Relaxed structures from a DFT study of Cd on In's site in ZnInGaO4 (R3m)

They can include metastable forms and reference structures, such as a clean host or a free molecule. Learned potentials proposed many of the starting structures, and made any amorphous part.

A periodic cell (CdGa9In8O36Zn9, charge +1, net moment 2 μB), relaxed in HSE06:
63
Lattice="-4.966 -8.6013 0 4.966 -8.6013 0 -1.6553 -4.7785 8.5883" pbc="T T T"
Zn 1.658 -14.329 0.032
Zn 0.006 -11.472 0.027
Zn 3.308 -11.474 0.037
O 0.001 -15.292 0.541
O -1.654 -12.427 0.548
O -3.311 -9.558 0.547
O 0.004 -9.557 0.547
O 3.312 -9.557 0.541
O 1.655 -12.425 0.566
O -1.657 -6.688 0.556
O 1.656 -6.691 0.559
O -0.001 -3.824 0.555
O 0.004 -17.205 2.516
Ga 0.002 -15.3 2.505
O -1.643 -14.34 2.517
O 1.653 -14.341 2.514
Ga -1.651 -12.425 2.516
Ga 1.653 -12.423 2.535
O -3.307 -11.467 2.514
O 0.002 -11.469 2.501
O 3.314 -11.463 2.508
Ga -3.31 -9.557 2.504
Ga 0.003 -9.56 2.516
Ga 3.319 -9.553 2.506
O -1.653 -8.604 2.513
O 1.665 -8.609 2.518
Ga -1.652 -6.694 2.534
Ga 1.661 -6.693 2.524
O 0.002 -5.735 2.522
Ga 0.005 -3.823 2.534
O -1.662 -18.165 4.482
O -3.3 -15.297 4.482
O 0.001 -15.284 4.483
O -4.965 -12.413 4.488
O -1.648 -12.421 4.47
O 1.654 -12.422 4.474
O -3.296 -9.565 4.483
O 0 -9.565 4.471
O -1.663 -6.697 4.49
Cd 0.003 -17.204 5.525
In -1.658 -14.317 5.521
In 1.658 -14.32 5.533
In -3.295 -11.478 5.53
In 0.003 -11.47 5.548
In 3.3 -11.478 5.534
In -1.638 -8.61 5.531
In 1.639 -8.608 5.519
In 0.004 -5.734 5.539
O -1.665 -16.241 6.616
O -3.306 -13.376 6.593
O -0.003 -13.385 6.585
O -4.962 -10.517 6.623
O -1.658 -10.511 6.591
O 1.66 -10.506 6.586
O -3.303 -7.646 6.626
O 0.001 -7.648 6.592
O -1.656 -4.777 6.587
Zn -3.31 -13.377 8.581
Zn -0.001 -13.375 8.57
Zn -1.655 -10.514 8.58
Zn 1.65 -10.514 8.571
Zn -0.001 -7.648 8.58
Zn -1.651 -4.781 8.568

A periodic cell (CdGa9In8O36Zn9, charge +1), relaxed in DD-RSH-CAM:
63
Lattice="-4.966 -8.6013 0 4.966 -8.6013 0 -1.6553 -4.7785 8.5883" pbc="T T T"
Zn 1.613 -14.268 0.188
Zn 0.057 -11.545 0.156
O -0.013 -9.602 0.508
O -3.31 -9.544 0.546
O -1.663 -6.65 0.543
O -0.033 -15.302 0.606
O -1.67 -12.44 0.556
O 3.324 -9.544 0.579
O 1.628 -6.686 0.558
O 0.024 -3.83 0.558
O 1.755 -12.376 0.665
O -1.631 -8.57 2.448
Ga -0.01 -15.28 2.529
O -1.685 -14.332 2.526
O 1.672 -14.341 2.479
Ga -1.648 -12.424 2.459
O -3.302 -11.474 2.512
O 0.016 -11.467 2.454
Ga -0.007 -9.554 2.509
Ga 3.302 -9.564 2.509
Ga -3.28 -9.549 2.486
O 1.625 -8.584 2.469
Ga -1.628 -6.671 2.537
Ga 1.659 -6.695 2.509
Ga 0.022 -3.805 2.506
O 0.02 -17.201 2.592
Ga 1.703 -12.412 2.576
O 3.368 -11.48 2.558
O 0.04 -5.704 2.599
O -0.003 -15.131 4.447
O -1.589 -12.39 4.389
O -3.16 -9.624 4.42
O 3.179 -9.607 4.404
O 1.635 -12.443 4.479
O -0.03 -9.569 4.453
O -1.614 -6.659 4.478
O -3.207 -15.348 4.566
O -4.945 -12.303 4.581
Cd 0.084 -17.161 5.197
In -1.625 -14.219 5.39
In -3.188 -11.485 5.37
In -0.018 -11.474 5.536
In 3.227 -11.431 5.506
In 1.624 -8.693 5.509
In -1.631 -8.575 5.549
In 0.024 -5.713 5.549
In 1.68 -14.325 5.575
O -3.259 -13.344 6.539
O -0.044 -13.404 6.586
O 1.537 -10.578 6.585
O -1.705 -10.527 6.566
O -3.202 -7.584 6.581
O 0.068 -7.637 6.577
O -1.62 -4.709 6.584
O -0.744 -18.5 6.898
O -1.487 -17.226 6.897
Zn -1.659 -10.502 8.544
Zn -3.27 -7.633 8.537
Zn -3.294 -13.355 8.568
Zn -0.015 -13.383 8.584
Zn 3.308 -13.366 8.567
Zn 1.636 -10.526 8.554
Zn 0.004 -7.641 8.563

A periodic cell (CdGa9In8O36Zn9, charge -1), relaxed in DD-RSH-CAM:
63
Lattice="-4.966 -8.6013 0 4.966 -8.6013 0 -1.6553 -4.7785 8.5883" pbc="T T T"
O -0.007 -15.297 0.586
O -1.655 -12.426 0.574
O 1.649 -12.421 0.554
O -3.311 -9.557 0.576
O 0.001 -9.556 0.574
O 3.313 -9.548 0.587
O -1.646 -6.695 0.561
O 1.655 -6.69 0.563
O 0.009 -3.829 0.563
O 0.008 -17.207 2.534
Ga 0.003 -15.286 2.547
O -1.665 -14.334 2.491
O 1.673 -14.334 2.477
Ga -1.656 -12.427 2.533
Ga 1.662 -12.428 2.522
O -3.31 -11.481 2.491
O 0.005 -11.471 2.512
O 3.318 -11.484 2.479
Ga -3.299 -9.563 2.549
Ga 0.003 -9.555 2.532
Ga 3.308 -9.562 2.548
O -1.644 -8.595 2.49
O 1.65 -8.593 2.493
Ga -1.646 -6.69 2.518
Ga 1.653 -6.688 2.522
O 0.004 -5.736 2.489
Ga 0.005 -3.83 2.52
O 0.005 -15.18 4.449
O -3.319 -15.285 4.455
O -4.964 -12.439 4.456
O -1.653 -12.427 4.473
O 1.658 -12.426 4.468
O -3.211 -9.613 4.455
O 0.004 -9.559 4.473
O 3.216 -9.616 4.451
O -1.643 -6.684 4.453
In -1.653 -14.339 5.543
In 1.659 -14.339 5.545
In -3.312 -11.466 5.546
In 0.001 -11.469 5.542
In 3.313 -11.469 5.545
In -1.656 -8.597 5.546
In 1.657 -8.598 5.543
In -0.001 -5.738 5.539
Cd 0.002 -17.202 5.568
O -1.762 -16.184 6.616
O -3.315 -13.381 6.585
O 0.001 -13.366 6.604
O -4.969 -10.635 6.621
O -1.643 -10.517 6.599
O 1.644 -10.518 6.603
O -3.206 -7.58 6.623
O 0 -7.641 6.589
O -1.653 -4.778 6.591
Zn -1.666 -16.242 8.568
Zn -3.31 -13.383 8.573
Zn 0.002 -13.38 8.587
Zn -4.969 -10.525 8.578
Zn -1.652 -10.515 8.575
Zn 1.656 -10.515 8.587
Zn -3.302 -7.638 8.58
Zn 0.002 -7.645 8.576
Zn -1.655 -4.779 8.584

A periodic cell (CdGa9In8O36Zn9, charge +1, net moment 2 μB), relaxed in DD-RSH-CAM:
63
Lattice="-4.966 -8.6013 0 4.966 -8.6013 0 -1.6553 -4.7785 8.5883" pbc="T T T"
Zn 1.657 -14.333 0.097
Zn 0.003 -11.471 0.084
Zn 3.31 -11.472 0.105
O -0.002 -15.295 0.574
O -1.66 -12.429 0.558
O 1.656 -12.426 0.585
O -3.311 -9.557 0.56
O 0.002 -9.551 0.557
O 3.312 -9.554 0.574
O -1.65 -6.688 0.573
O 1.652 -6.689 0.566
O 0.003 -3.829 0.574
O 0.006 -17.206 2.539
Ga -0.003 -15.293 2.531
O -1.656 -14.337 2.513
O 1.664 -14.338 2.507
Ga -1.655 -12.427 2.509
Ga 1.651 -12.422 2.537
O -3.309 -11.475 2.51
O 0 -11.468 2.47
O 3.318 -11.474 2.504
Ga -3.302 -9.562 2.517
Ga 0.003 -9.555 2.507
Ga 3.31 -9.553 2.531
O -1.648 -8.598 2.508
O 1.656 -8.599 2.512
Ga -1.646 -6.695 2.536
Ga 1.658 -6.691 2.522
O 0.003 -5.736 2.538
Ga 0.01 -3.828 2.537
O 0.005 -9.585 4.449
O -1.712 -18.197 4.473
O -3.292 -15.302 4.488
O 0.005 -15.227 4.476
O -4.965 -12.404 4.495
O -1.629 -12.414 4.45
O 1.637 -12.411 4.458
O -3.249 -9.591 4.468
O -1.672 -6.701 4.495
Cd 0.001 -17.205 5.451
In -1.647 -14.296 5.487
In 1.65 -14.294 5.495
In -3.267 -11.481 5.483
In 3.275 -11.481 5.499
In -1.619 -8.633 5.48
In 1.626 -8.628 5.486
In 0.002 -5.734 5.542
In 0 -11.468 5.556
O -1.7 -16.221 6.645
O -3.303 -13.37 6.569
O 0 -13.378 6.578
O -1.656 -10.511 6.577
O 1.654 -10.512 6.579
O -0.004 -7.656 6.569
O -1.663 -4.774 6.573
O -4.959 -10.559 6.653
O -3.26 -7.623 6.657
Zn -3.31 -13.374 8.574
Zn 0.002 -13.374 8.572
Zn -1.654 -10.514 8.574
Zn 1.652 -10.518 8.573
Zn -0.004 -7.649 8.574
Zn -1.657 -4.778 8.577

A periodic cell (CdGa9In8O36Zn9, net moment 1 μB), relaxed in HSE06:
63
Lattice="-4.966 -8.6013 0 4.966 -8.6013 0 -1.6553 -4.7785 8.5883" pbc="T T T"
Zn 0.021 -11.481 0.055
O -1.654 -12.425 0.546
O 0.002 -9.559 0.545
O -0.009 -15.294 0.572
O 1.675 -12.436 0.558
O -3.323 -9.55 0.553
O 3.309 -9.549 0.571
O -1.647 -6.697 0.56
O 1.658 -6.692 0.557
O 0.009 -3.826 0.56
O -0.003 -17.2 2.538
Ga -0.001 -15.285 2.532
O -1.664 -14.324 2.512
O 1.668 -14.34 2.507
Ga -1.657 -12.418 2.523
Ga 1.67 -12.432 2.535
O -3.307 -11.464 2.493
O 0.009 -11.473 2.472
O 3.322 -11.473 2.507
Ga -3.319 -9.551 2.524
Ga -0.005 -9.559 2.522
Ga 3.308 -9.557 2.531
O -1.656 -8.606 2.493
O 1.643 -8.6 2.513
Ga -1.648 -6.695 2.526
Ga 1.658 -6.691 2.519
O 0.008 -5.738 2.507
Ga 0.008 -3.826 2.527
O -1.723 -18.189 4.469
O -3.299 -15.299 4.482
O -0.005 -15.211 4.467
O -4.953 -12.435 4.471
O -1.655 -12.393 4.47
O 1.651 -12.419 4.477
O -3.272 -9.579 4.478
O -0.025 -9.573 4.47
O -1.64 -6.697 4.471
Cd 0.015 -17.211 5.537
In -1.646 -14.302 5.497
In 1.656 -14.337 5.538
In 3.315 -11.468 5.543
In 1.631 -8.624 5.499
In 0.002 -5.735 5.539
In -3.317 -11.47 5.564
In 0.001 -11.468 5.559
In -1.656 -8.596 5.561
O -1.68 -16.232 6.627
O -3.294 -13.401 6.592
O -0.008 -13.373 6.599
O -4.973 -10.606 6.626
O -1.655 -10.511 6.607
O 1.646 -10.507 6.6
O -3.239 -7.595 6.625
O 0.025 -7.648 6.593
O -1.655 -4.78 6.588
Zn -3.315 -13.381 8.573
Zn 0.001 -13.379 8.568
Zn 3.302 -13.375 8.562
Zn -4.964 -10.527 8.578
Zn -1.655 -10.514 8.58
Zn 1.654 -10.514 8.568
Zn -3.299 -7.642 8.579
Zn -0.002 -7.641 8.574

A periodic cell (CdGa9In8O36Zn9, net moment 1 μB), relaxed in DD-RSH-CAM:
63
Lattice="-4.966 -8.6013 0 4.966 -8.6013 0 -1.6553 -4.7785 8.5883" pbc="T T T"
Zn 0.018 -11.479 0.185
O -0.01 -15.297 0.588
O -1.66 -12.435 0.569
O 1.677 -12.437 0.574
O -3.312 -9.556 0.557
O 0.006 -9.548 0.569
O 3.309 -9.547 0.586
O -1.648 -6.69 0.563
O 1.661 -6.695 0.564
O 0.003 -3.83 0.564
Ga 0.001 -15.291 2.541
O -1.665 -14.33 2.525
O 1.665 -14.342 2.509
Ga -1.668 -12.424 2.523
Ga 1.679 -12.437 2.549
O -3.313 -11.482 2.47
O 0.01 -11.474 2.462
O 3.322 -11.472 2.511
Ga -3.291 -9.568 2.523
Ga 3.31 -9.558 2.541
Ga -0.006 -9.545 2.524
O -1.645 -8.592 2.472
O 1.647 -8.595 2.526
Ga -1.647 -6.692 2.523
Ga 1.656 -6.69 2.515
O 0.011 -5.74 2.507
Ga 0.006 -3.828 2.524
O 0.011 -17.21 2.553
O -3.183 -9.63 4.43
O -1.73 -18.176 4.476
O -3.294 -15.301 4.479
O -0.022 -15.218 4.476
O -4.955 -12.437 4.468
O -1.65 -12.382 4.455
O 1.657 -12.426 4.483
O -0.034 -9.582 4.456
O -1.639 -6.692 4.467
Cd 0.071 -17.243 5.438
In -1.65 -14.266 5.445
In 1.599 -8.64 5.445
In 1.657 -14.345 5.548
In 3.319 -11.463 5.547
In -0.002 -5.733 5.537
In -3.318 -11.456 5.552
In 0 -11.468 5.558
In -1.669 -8.599 5.551
O -3.29 -13.396 6.572
O -0.013 -13.373 6.586
O -4.974 -10.592 6.61
O -1.646 -10.516 6.603
O 1.642 -10.504 6.587
O 0.027 -7.654 6.572
O -3.244 -7.597 6.611
O -1.656 -4.776 6.588
O -1.828 -16.144 6.724
Zn -3.31 -13.375 8.572
Zn 0.004 -13.379 8.571
Zn -4.965 -10.529 8.578
Zn -1.654 -10.514 8.58
Zn 1.656 -10.517 8.573
Zn -3.296 -7.639 8.577
Zn -0.004 -7.649 8.573
Zn -1.657 -4.778 8.579
